Cubic HfCuSb from first principles

HfCuSb was built from HfCoSb (F-43m) by replacing Co by Cu.

VASP relaxed the cell in PBE, with PBE PAW potentials (Cu, Sb, Hf_pv), a 500 eV cutoff, Gaussian smearing of 0.1 eV. A copy was also relaxed with the machine-learned potential SevenNet-0.

Computing times, on virtual CPUs of a shared server
Method | k-points | One run
PBE (VASP) | 11×11×11 | 35 s on 1 CPU
SevenNet-0 | n/a | under 1 s on 1 CPU
One run is the wall time to compute the 3-atom cell from scratch, at fixed geometry with those k-points, plus any analysis of its bands, orbitals and charges, which differs between methods.

A machine-learned potential finds that this structure, once disturbed, distorts and gains at least 428 meV per atom. The density of states is a broadened average over interpolated bands, and can be 20% or more from the value at the Fermi level itself. The Fermi velocity is from interpolated bands, which at times puts it 10 to 20% too low.

The crystal is cubic (F-43m). Its primitive cell in extended XYZ format, in Å:
3
Lattice="0 3.2231 3.2231 3.2231 0 3.2231 3.2231 3.2231 0" pbc="T T T"
Cu 0 0 0
Sb 1.612 1.612 1.612
Hf 3.223 3.223 3.223

At 0 K, PBE finds no imaginary vibration at the zone centre, though SevenNet-0 finds it unstable against strain. In PBE it is unstable against its elements.

Property | PBE | SevenNet-0
Formation energy (eV/atom) | 0.276 | 0.129
Volume per atom (Å³) | 22.32 | 22.95
Density of states at E_F (states/eV per atom) | 0.90 | n/a
Highest phonon at Γ (cm⁻¹) | 167 | 168
Mean Fermi velocity (10⁵ m/s) | 2.6 | n/a

It has no band gap in PBE, and the states at the Fermi level are mainly Hf d.